Computed properties of GaInNAs (Pmn21)

This crystal was derived from GaAlNAs (Pmn21; itself made from GaAs by substitution) by replacing Al by In.

How was it computed?
Our DFT code relaxed the cell in r2SCAN, with our DFT code's soft PAW datasets, plane waves to 500 eV, Gaussian smearing of 0.1 eV. A copy was also relaxed with the hybrid HSE06 (our DFT code) and PBEsol (our DFT code).

Computing times, on virtual CPUs of a shared AMD EPYC server
Method | k-points | One run
r2SCAN (our DFT code) | 11×5×8 | 1.9 min on 1 CPU
PBEsol (our DFT code) | 11×5×8 | 72 s on 1 CPU
LAK (VASP) | 11×5×8 | not given
HSE06 (our DFT code) | 9×4×7 | 89 s on 6 CPUs
One run is the wall time to compute the 8-atom cell from scratch, at fixed geometry with those k-points, plus any analysis of its bands, orbitals and charges, which differs between methods.

The hardness isn't simulated, but is estimated as 0.151 times the shear modulus, by Teter's empirical rule. In tests on known covalent crystals, that was typically within 20% of the measured hardness, and at times 50% off. It leaves out the hardening of real samples by alloying, dopants and other defects. HSE06 tends to make a metal's bands too wide and its moments too large, so a GGA is often nearer to measurement. The density of states is a broadened average over interpolated bands, and can be 20% or more from the value at the Fermi level itself.

Where are the atoms?
{"space_group": "Pmn21 (No. 31)", "abc_angstrom": [3.778, 7.472, 5.31], "angles": [90, 90, 90], "sites": [["N", "2a", 0, 0.3856, 0.7714], ["In", "2a", 0, 0.6043, 0.0484], ["Ga", "2a", 0, 0.1599, 0.9519], ["As", "2a", 0, 0.8724, 0.7283]]}

What does the calculation predict?
Property | Method and value
Formation energy (eV/atom) | r2SCAN gives −0.254, HSE06 gives −0.167, PBEsol gives −0.140
Volume per atom (Å³) | r2SCAN gives 18.74, HSE06 gives 18.71, PBEsol gives 18.62
Bulk modulus (GPa) | PBEsol gives 94
Vickers hardness estimate (GPa) | PBEsol gives 6.9
Density of states within 0.4 eV of E_F (states/eV per atom) | r2SCAN gives 0.02, HSE06 gives 0.02, PBEsol gives 0.03

It has no band gap in r2SCAN. It has none in HSE06 either.

What is known of its stability?
At 0 K, r2SCAN finds no imaginary vibration at the zone centre.